Relaxed structures: ScTe

In ScTe, a fraction x of the Te atoms was replaced by Se. Every composition used one cell of 16 atoms with 8 of these sites, and the atoms and the lattice relaxed.

ScTe (Cmcm), relaxed in r2SCAN (VASP):
{"group": "Cmcm", "cell": {"a": 4.14, "b": 7.168, "c": 13.751}, "sites": [["Sc", "8f", 0, 0.1667, 0.1192], ["Te", "4b", 0, 0.5, 0], ["Te", "4c", 0, 0.1667, 0.75]]}

ScTe (Cmcm), relaxed in PBEsol (VASP):
{"group": "Cmcm", "cell": {"a": 4.068, "b": 7.041, "c": 13.635}, "sites": [["Sc", "8f", 0, 0.1666, 0.1187], ["Te", "4b", 0, 0.5, 0], ["Te", "4c", 0, 0.1668, 0.75]]}

Sc4Te3Se (C2/m), relaxed in PBEsol (VASP):
{"group": "C2/m", "cell": {"a": 28.038, "b": 3.946, "c": 6.945, "beta": 104.03}, "sites": [["Sc", "4i", 0.063, 0, 0.7188], ["Sc", "4i", 0.0642, 0.5, 0.2429], ["Sc", "4i", 0.187, 0.5, 0.3935], ["Sc", "4i", 0.1885, 0, 0.8152], ["Se", "4i", 0.1234, 0, 0.4593], ["Te", "2a", 0, 0, 0], ["Te", "2d", 0, 0.5, 0.5], ["Te", "4i", 0.1276, 0.5, 0.9614], ["Te", "4i", 0.2413, 0, 0.2342]]}

Sc8Te3Se5 (Imm2), relaxed in PBEsol (VASP):
{"group": "Imm2", "cell": {"a": 3.86, "b": 26.229, "c": 6.804}, "sites": [["Sc", "4d", 0, 0.0674, 0.327], ["Sc", "4d", 0, 0.1852, 0.6266], ["Sc", "4d", 0, 0.3116, 0.7124], ["Sc", "4d", 0, 0.4336, 0.3376], ["Se", "2b", 0, 0.5, 0.6632], ["Se", "4d", 0, 0.2554, 0.3334], ["Se", "4d", 0, 0.378, 0.0044], ["Te", "2a", 0, 0, 0.6633], ["Te", "4d", 0, 0.1333, 0.9954]]}

Sc8TeSe7 (C2/m), relaxed in PBEsol (VASP):
{"group": "C2/m", "cell": {"a": 26.751, "b": 3.794, "c": 6.627, "beta": 104.31}, "sites": [["Sc", "4i", 0.0615, 0.5, 0.2066], ["Sc", "4i", 0.0642, 0, 0.7576], ["Sc", "4i", 0.1925, 0.5, 0.3691], ["Sc", "4i", 0.1929, 0, 0.8519], ["Se", "2a", 0, 0, 0], ["Se", "4i", 0.1252, 0, 0.46], ["Se", "4i", 0.1298, 0.5, 0.9651], ["Se", "4i", 0.2481, 0, 0.2464], ["Te", "2d", 0, 0.5, 0.5]]}

ScSe (Cmcm), relaxed in r2SCAN (VASP):
{"group": "Cmcm", "cell": {"a": 3.828, "b": 6.624, "c": 12.918}, "sites": [["Sc", "8f", 0, 0.3335, 0.6172], ["Se", "4a", 0, 0, 0], ["Se", "4c", 0, 0.3331, 0.25]]}

ScSe (Cmcm), relaxed in PBEsol (VASP):
{"group": "Cmcm", "cell": {"a": 3.772, "b": 6.525, "c": 12.826}, "sites": [["Sc", "8f", 0, 0.3335, 0.6169], ["Se", "4a", 0, 0, 0], ["Se", "4c", 0, 0.3331, 0.25]]}
